Relaxed structures: TiMo

The crystal structure of TiMo was changed from C2/m to CsCl type or CuPt type. The composition was held, and the atoms and the lattice relaxed within each structure's symmetry.

TiMo (C2/m), unstable to distortion according to a learned potential, relaxed in r2SCAN (VASP):
{"group": "C2/m", "cell": {"a": 9.253, "b": 2.645, "c": 5.295, "beta": 91.31}, "sites": [["Mo", "4i", 0.1201, 0.5, 0.1246], ["Ti", "4i", 0.13, 0, 0.6202]]}

TiMo (C2/m), unstable to distortion according to a learned potential, relaxed in PBEsol (VASP):
{"group": "C2/m", "cell": {"a": 9.13, "b": 2.623, "c": 5.253, "beta": 91.23}, "sites": [["Mo", "4i", 0.1212, 0.5, 0.1248], ["Ti", "4i", 0.129, 0, 0.6204]]}

TiMo (C2/m), unstable to distortion according to a learned potential, relaxed in WC (SIESTA):
{"group": "C2/m", "cell": {"a": 9.165, "b": 2.63, "c": 5.265, "beta": 91.33}, "sites": [["Mo", "4i", 0.1212, 0.5, 0.1251], ["Ti", "4i", 0.1291, 0, 0.6204]]}
